KLiNb2O6 (R32)

The starting structure is that of LiNbO3 (R-3c), with half of the Li replaced by K in one ordered arrangement.

How was it computed?
Structure relaxed by PBEsol in the program VASP. Also run on that structure: the hybrid HSE06@PBE (GPAW) and mBJ (VASP). Relaxed separately: the machine-learned potential SevenNet-0.

Computing times, on virtual CPUs of a shared server
Method | k-points | One run
PBEsol (VASP) | 6×6×6 | not given
mBJ (VASP) | 6×6×6 | not given
HSE06@PBE (GPAW) | 3×3×3 | 2 min on 2 CPUs
SevenNet-0 | n/a | under 1 s on 1 CPU
One run is the wall time to compute the 10-atom cell from scratch, at fixed geometry with those k-points, plus any analysis of its bands, orbitals and charges, which differs between methods.

A machine-learned potential finds that this structure, once disturbed, distorts and gains at least 50 meV per atom. In PBEsol, the valence edge lies off the points of symmetry and was only roughly located, which at times puts the hole mass 10% or more off.

Where are the atoms?
{"space_group": "R32 (No. 155, hexagonal axes)", "abc_angstrom": [5.477, 5.477, 13.748], "angles": [90, 90, 120], "sites": [["Li", "3b", 0, 0, 0.5], ["O", "9e", 0, 0.4144, 0.5], ["O", "9d", 0, 0.5317, 0], ["K", "3a", 0, 0, 0], ["Nb", "6c", 0, 0, 0.2488]]}

Li has 3 O at 2.27 Å; Nb has 6 O at 1.97 to 2.00 Å.

What does the calculation predict?
Band gap (eV): PBEsol gives 1.92, HSE06@PBE gives 3.80, mBJ gives 2.71
Formation energy (eV/atom): PBEsol gives −2.589, SevenNet-0 gives −2.417
Volume per atom (Å³): PBEsol gives 11.90, SevenNet-0 gives 12.58
Harmonic-mean electron mass (m_e): PBEsol gives 0.483
Harmonic-mean hole mass (m_e): PBEsol gives 1.88

In PBEsol the gap is nearly direct; the valence edge is mainly O p; the conduction edge is mainly Nb d.

What is known of its stability?
At 0 K, SevenNet-0 finds it unstable, with imaginary vibration at the zone centre (down to 217i cm⁻¹).